Sc2Te3 (Fmm2)

Sc2Te3 was derived from Bi2Te3 (C2) by replacing Bi by Sc.

How was it computed?
We optimised the atoms and lattice with plane-wave r2SCAN+D3(BJ) in VASP, keeping the symmetry. We then ran the hybrid HSE06+D3(BJ) (VASP) on the result. For comparison we relaxed it with rev-vdW-DF2 (VASP).

Computing times, on virtual CPUs of a shared Intel Xeon server
Method | k-points | One run
r2SCAN+D3(BJ) (VASP) | 11×11×11 | 3.6 min on 4 CPUs
rev-vdW-DF2 (VASP) | 11×11×11 | 4.4 min on 2 CPUs
TASK (VASP) | 11×11×11 | 33 min on 2 CPUs
HSE06+D3(BJ) (VASP) | 6×6×6 | 24 min on 16 CPUs
RPA@r2SCAN (VASP) | n/a | 1.9 h on 16 CPUs
One run is the wall time to compute the 5-atom cell from scratch, at fixed geometry with those k-points, plus any analysis of its bands, orbitals and charges, which differs between methods. The RPA's time for a cell covers about twenty starts of its program, on the primitive cell and several k-meshes, which count as one run.

A machine-learned potential finds that this structure, once disturbed, distorts and gains at least 6 meV per atom. Spin-orbit coupling is left out of the properties listed below, though the crystal holds Te.

Where are the atoms?
The crystal is orthorhombic (Fmm2). Its primitive cell in extended XYZ format, in Å:
5
Lattice="4.1282 -0.0214 0.0011 -2.0346 3.5921 0.0011 -1.0495 -1.7898 10.2787" pbc="T T T"
Te 0.023 2.386 0.001
Te 2.072 1.182 3.414
Te 1.024 -0.604 6.867
Sc -0.001 -0.001 1.899
Sc 1.045 1.782 8.382

Sc has 6 Te at 2.82 to 3.05 Å.

What does the calculation predict?
Property | r2SCAN+D3(BJ) | HSE06+D3(BJ) | rev-vdW-DF2
Band gap (eV) | 0.67 | 1.02 | 0.31
Formation energy (eV/atom) | −1.411 | n/a | −1.210
Volume per atom (Å³) | 30.40 | n/a | 30.05
Harmonic-mean electron mass (m_e) | 0.614 | n/a | n/a
Harmonic-mean hole mass (m_e) | 0.33 | n/a | n/a

In r2SCAN+D3(BJ) the gap is indirect; the valence edge is mainly Te p; the conduction edge is mainly Sc d.

What is known of its stability?
The RPA's numerical error is about 5 meV per atom in a crystal with a clear gap and 15 in one without, or at times three times that, so it doesn't resolve smaller differences. In RPA@r2SCAN (VASP), at the r2SCAN+D3(BJ) geometry, this crystal's formation energy from the elements is −1.357 eV/atom.